Relaxed structures: Pd

In pure Pd, one Pd atom in 27 was replaced by Co, Ga or Ir. All runs used one cell of 27 atoms, in which the atoms and the lattice relaxed.

Co substituting for Pd in Pd (Fm-3m), 1 in 27, spin-polarized, relaxed in PBEsol (VASP):
{"group": "Fm-3m", "cell": {"a": 11.591}, "sites": [["Co", "4a", 0, 0, 0], ["Pd", "24e", 0, 0, 0.3333], ["Pd", "32f", 0.1666, 0.1666, 0.3334], ["Pd", "48h", 0, 0.1647, 0.1647]]}

Ga substituting for Pd in Pd (Fm-3m), 1 in 27, relaxed in PBEsol (VASP):
{"group": "Fm-3m", "cell": {"a": 11.609}, "sites": [["Ga", "4a", 0, 0, 0], ["Pd", "24e", 0, 0, 0.3335], ["Pd", "32f", 0.1667, 0.1667, 0.3333], ["Pd", "48h", 0, 0.1653, 0.1653]]}

Ir substituting for Pd in Pd (Fm-3m), 1 in 27, relaxed in PBEsol (VASP):
{"group": "Fm-3m", "cell": {"a": 11.611}, "sites": [["Ir", "4a", 0, 0, 0], ["Pd", "24e", 0, 0, 0.3337], ["Pd", "32f", 0.1666, 0.1666, 0.3334], ["Pd", "48h", 0, 0.1659, 0.1659]]}
